Relaxed structures: In2GaAlN4

In In2GaAlN4, every Al atom was replaced by B or Y. Each began in the structure of In2GaAlN4, and the atoms and the lattice relaxed within its symmetry.

In2GaBN4 (P3m1), unstable to distortion according to a learned potential, relaxed in PBEsol (VASP):
{"group": "P3m1", "cell": {"a": 3.218, "c": 21.431}, "sites": [["B", "1a", 0, 0, 0.0203], ["B", "1b", "1/3", "2/3", 0.1152], ["Ga", "1b", "1/3", "2/3", 0.3579], ["Ga", "1b", "1/3", "2/3", 0.9059], ["In", "1a", 0, 0, 0.2271], ["In", "1a", 0, 0, 0.4902], ["In", "1a", 0, 0, 0.7749], ["In", "1b", "1/3", "2/3", 0.6325], ["N", "1a", 0, 0, 0.0902], ["N", "1a", 0, 0, 0.3265], ["N", "1a", 0, 0, 0.588], ["N", "1a", 0, 0, 0.8744], ["N", "1b", "1/3", "2/3", 0.1838], ["N", "1b", "1/3", "2/3", 0.446], ["N", "1b", "1/3", "2/3", 0.7304], ["N", "1b", "1/3", "2/3", 0.9959]]}
